Monoclinic Sn4Cd2S3Te3 from first principles

This crystal was derived from Sn4Ge2S3Te3 (Pm; itself made from Sn2GeTe3 by substitution) by replacing Ge by Cd.

How was it computed?
Structure relaxed by PBEsol in the program VASP. Also run on that structure: the hybrid HSE06 (VASP).

Computing times, on virtual CPUs of a shared Intel Xeon server
Method | k-points | One run
PBEsol (VASP) | 4×6×3 | 5.7 min on 1 CPU
r2SCAN (VASP) | 4×6×3 | 6 min on 2 CPUs
HSE06 (VASP) | 2×4×2 | 5.2 min on 16 CPUs
One run is the wall time to compute the 12-atom cell from scratch, at fixed geometry with those k-points, plus any analysis of its bands, orbitals and charges, which differs between methods. Semilocal runs correct the energies, forces and stresses of HSE06 (VASP) for a coarse k-mesh, and a single run's time leaves them out.

Spin-orbit coupling is left out of the properties listed below, though the crystal holds Te. The formation energy's elemental references include the S8 molecule. The HSE06 k-mesh is coarse, which can put its gap about 0.1 eV off.

Where are the atoms?
data_Sn4Cd2S3Te3
_symmetry_space_group_name_H-M 'Pm'
_symmetry_Int_Tables_number 6
_cell_length_a 7.124
_cell_length_b 4.203
_cell_length_c 10.499
_cell_angle_alpha 90
_cell_angle_beta 90.17
_cell_angle_gamma 90
loop_
_atom_site_label
_atom_site_fract_x
_atom_site_fract_y
_atom_site_fract_z
S1 0.8259 0.5 0.6395
S2 0.9959 0 0.9651
S3 0.331 0 0.6633
Cd1 0.0039 0 0.5303
Cd2 0.4878 0.5 0.5474
Sn1 0.8523 0.5 0.1616
Sn2 0.6813 0 0.8167
Sn3 0.3192 0 0.1712
Sn4 0.1443 0.5 0.8261
Te1 0.6724 0 0.3248
Te2 0.1835 0.5 0.3645
Te3 0.5025 0.5 0.9894

Cd has 3 S at 2.59 to 2.71 and 3 Te at 2.89 to 3.41 Å.

What does the calculation predict?
Method | Band gap (eV) | Formation energy (eV/atom) | Volume per atom (Å³)
PBEsol | 0.00 | −0.343 | 26.20
HSE06 | 0.24 | n/a | n/a

It has no band gap in PBEsol. The machine-learned potential PET-MAD-S 1.6 has no result, as it relaxes the parent to another structure.